Relaxed structures: Zr3Mo3Bi2

One point defect at a time was put into Zr3Mo3Bi2: Bi vacancy; C interstitial. The perfect cell has 32 atoms. Its lattice was held, and the atoms relaxed.

A neutral Bi vacancy in Zr3Mo3Bi2 (R32), 32-atom cell, relaxed in PBE:
{"group": "R3", "cell": {"a": 15.317, "c": 9.405}, "sites": [["Bi", "3a", 0, 0, 0.2502], ["Bi", "9b", 0.1645, 0.8296, 0.5773], ["Bi", "9b", 0.1646, 0.8309, 0.0932], ["Mo", "9b", 0.0013, 0.1274, 0.4864], ["Mo", "9b", 0.007, 0.6215, 0.4944], ["Mo", "9b", 0.0495, 0.2188, 0.8424], ["Mo", "9b", 0.1675, 0.4527, 0.8299], ["Zr", "9b", 0.0017, 0.8756, 0.9986], ["Zr", "9b", 0.0366, 0.8299, 0.3332], ["Zr", "9b", 0.0372, 0.3344, 0.3339], ["Zr", "9b", 0.169, 0.1393, 0.6773]]}

A neutral C interstitial in Zr3Mo3Bi2 (R32), 32-atom cell, relaxed in PBE:
33
Lattice="7.6586 -4.4217 -3.1349 0 8.8434 -3.1349 7.6586 4.4217 3.1349" pbc="T T T"
Bi 7.72 4.308 -4.054
Zr 4.853 4.018 -3.182
C 6.279 6.489 -3.182
Zr 8.586 7.121 -3.207
Zr 5.673 8.802 -3.158
Zr 9.502 2.175 -3.136
Bi 7.621 0.036 -2.401
Bi 11.459 6.666 -2.381
Bi 3.67 6.646 -2.311
Mo 5.664 -2.108 -1.867
Mo 10.511 -0.58 -1.641
Mo 6.729 2.85 -1.615
Mo 1.831 4.406 -1.582
Mo 9.51 4.438 -1.608
Mo 14.358 6.018 -1.648
Mo 2.87 9.427 -1.615
Mo 10.562 9.481 -1.615
Mo 6.801 6.079 -1.362
Bi 11.42 2.226 -0.895
Bi 3.843 2.22 -0.849
Bi 7.679 8.846 -0.829
Zr 13.335 -0.021 -0.072
Zr 0.968 1.705 -0.055
Zr 12.424 4.977 -0.06
Zr 8.59 11.545 -0.094
Zr 8.598 1.661 -0.047
Zr 4.772 4.923 -0.023
Zr 9.556 6.633 -0.035
Zr 4.791 8.341 -0.04
Bi 7.676 4.388 0.8
Mo 5.7 2.197 1.546
Mo 10.546 3.84 1.513
Mo 6.701 7.22 1.52
